Computed properties of InGa7Se6S2 (P3m1)

The starting structure is that of GaSe (P-6m2), with 1/8 of the Ga replaced by In and 1/4 of the Se replaced by S in one ordered arrangement.

Method
r2SCAN+D3(BJ): meta-GGA DFT (our DFT code), gave the structure
HSE06+D3(BJ): hybrid DFT (VASP), at the r2SCAN+D3(BJ) geometry
rVV10: plane-wave DFT (our DFT code), relaxed for itself

Computing times, on virtual CPUs of a shared AMD EPYC server
Method | k-points | One run
r2SCAN+D3(BJ) (our DFT code) | 7×7×1 | 79 s on 1 CPU
rVV10 (our DFT code) | 7×7×1 | 61 s on 1 CPU
MS2 (GPAW) | 7×7×1 | not given
mTASK (VASP) | 7×7×1 | not given
DD-r2SCANH (VASP) | 4×4×1 | not given
HSE06+D3(BJ) (VASP) | 4×4×1 | not given
One run is the wall time to compute the 16-atom cell from scratch, at fixed geometry with those k-points, plus any analysis of its bands, orbitals and charges, which differs between methods. One run of DD-r2SCANH (VASP) leaves out the run for its permittivity.

The formation energy's elemental references include the S8 molecule.

Properties
Property | r2SCAN+D3(BJ) | HSE06+D3(BJ) | rVV10
Band gap (eV) | 1.38 | 1.81 | 0.30
Formation energy (eV/atom) | −0.696 | n/a | −0.575
Volume per atom (Å³) | 24.35 | n/a | 25.39
Bulk modulus (GPa) | n/a | n/a | 31

In r2SCAN+D3(BJ) the gap is direct; the valence edge is mainly Se p and S p. mTASK in the program VASP disagrees on the band gap, giving 2.33 eV.

Stability
At 0 K, r2SCAN+D3(BJ) finds no imaginary vibration at the zone centre.

Structure
data_InGa7Se6S2
_symmetry_space_group_name_H-M 'P3m1'
_symmetry_Int_Tables_number 156
_cell_length_a 3.742
_cell_length_b 3.742
_cell_length_c 32.125
_cell_angle_alpha 90
_cell_angle_beta 90
_cell_angle_gamma 120
loop_
_atom_site_label
_atom_site_fract_x
_atom_site_fract_y
_atom_site_fract_z
S1 0 0 0.4288
S2 0.6667 0.3333 0.8167
Ga1 0.3333 0.6667 0.0421
Ga2 0.3333 0.6667 0.4597
Ga3 0 0 0.2172
Ga4 0 0 0.2928
Ga5 0.3333 0.6667 0.5354
Ga6 0 0 0.7101
Ga7 0 0 0.7859
Se1 0 0 0.0784
Se2 0.6667 0.3333 0.3288
Se3 0.6667 0.3333 0.181
Se4 0 0 0.9169
Se5 0 0 0.5715
Se6 0.6667 0.3333 0.674
In1 0.3333 0.6667 0.961